TiMoRu2Si2 (Pmc21)

TiMoRu2Si2 was derived from TiMoCo2Si2 (Pmc21; itself made from VCoSi by substitution) by replacing Co by Ru.

How was it computed?
The geometry is from PBEsol (Quantum ESPRESSO, 50 Ry cutoff) under symmetry constraints. Single-point runs followed with r2SCAN (VASP). Values from the machine-learned potential SevenNet-0 follow a separate relaxation.

Computing times, on virtual CPUs of a shared server
Method | k-points | One run
PBEsol (Quantum ESPRESSO) | 9×5×5 | 4.1 min on 8 CPUs
r2SCAN (VASP) | 9×5×5 | not given
SevenNet-0 | n/a | under 1 s on 1 CPU
One run is the wall time to compute the 12-atom cell from scratch, at fixed geometry with those k-points, plus any analysis of its bands, orbitals and charges, which differs between methods.

The density of states is a broadened average over interpolated bands, and can be 20% or more from the value at the Fermi level itself.

Where are the atoms?
The crystal is orthorhombic (Pmc21). Its primitive cell in fractional coordinates:
a, b, c = 3.88, 7.137, 6.035 Å; α, β, γ = 90°, 90°, 90°
Si 0.5 0.3672 0.2353
Si 0.5 0.6328 0.7353
Si 0 0.1239 0.767
Si 0 0.8761 0.267
Ti 0 0.441 0.5237
Ti 0 0.559 0.0237
Ru 0.5 0.6908 0.3404
Ru 0.5 0.3092 0.8404
Ru 0 0.1919 0.1519
Ru 0 0.8081 0.6519
Mo 0.5 0.9319 0.9817
Mo 0.5 0.0681 0.4817

What does the calculation predict?
Formation energy (eV/atom): PBEsol gives −0.644, SevenNet-0 gives −0.690
Volume per atom (Å³): PBEsol gives 13.93, SevenNet-0 gives 14.35
Bulk modulus (GPa): SevenNet-0 gives 197
Density of states within 0.4 eV of E_F (states/eV per atom): PBEsol gives 0.73, r2SCAN gives 0.65

It has no band gap in PBEsol, and the states at the Fermi level are mainly Ru d and Mo d.

What is known of its stability?
At 0 K, SevenNet-0 finds no imaginary vibration in a supercell of 48 atoms.